Crystal record: TaNbAsP3 (Cm)

TaNbAsP3 was modelled from TaNbAs4 (Cm) by replacing 75% of the As by P in an ordered pattern.

Structure relaxed by r2SCAN in a DFT program. Relaxed separately: PBEsol, the machine-learned potential MACE-MPA-0 and the hybrid HSE06.

Computing times, on virtual CPUs of a shared AMD EPYC server
Method | k-points | One run
r2SCAN | 12×12×6 | 3.5 min on 1 CPU
PBEsol | 12×12×6 | 4 min on 1 CPU
r2SCAN+SOC | 12×12×6 | 4.8 min on 2 CPUs
HSE06 | 11×11×6 | 2.4 min on 8 CPUs
MACE-MPA-0 | n/a | under 1 s on 1 CPU
One run is the wall time to compute the 6-atom cell from scratch, at fixed geometry with those k-points, plus any analysis of its bands, orbitals and charges, which differs between methods.

The formation energy's elemental references include orthorhombic P.

data_TaNbAsP3
_symmetry_space_group_name_H-M 'Cm'
_symmetry_Int_Tables_number 8
_cell_length_a 8.975
_cell_length_b 3.315
_cell_length_c 7.628
_cell_angle_alpha 90
_cell_angle_beta 118.83
_cell_angle_gamma 90
loop_
_atom_site_label
_atom_site_fract_x
_atom_site_fract_y
_atom_site_fract_z
As1 0.0268 0 0.6714
P1 0.3025 0 0.7255
P2 0.5572 0 0.2939
P3 0.7488 0 0.095
Nb1 0.3107 0 0.3899
Ta1 0.9959 0 0.0001

Property | Method and value
Formation energy (eV/atom) | r2SCAN gives −0.710, PBEsol gives −0.727, MACE-MPA-0 gives −0.628, HSE06 gives −0.776
Volume per atom (Å³) | r2SCAN gives 16.57, PBEsol gives 16.14, MACE-MPA-0 gives 16.48, HSE06 gives 16.28
Bulk modulus (GPa) | MACE-MPA-0 gives 161
Highest TO phonon at Γ (cm⁻¹) | r2SCAN gives 392, PBEsol gives 392, MACE-MPA-0 gives 339

It has no band gap in r2SCAN.

At 0 K, r2SCAN finds no imaginary vibration at the zone centre.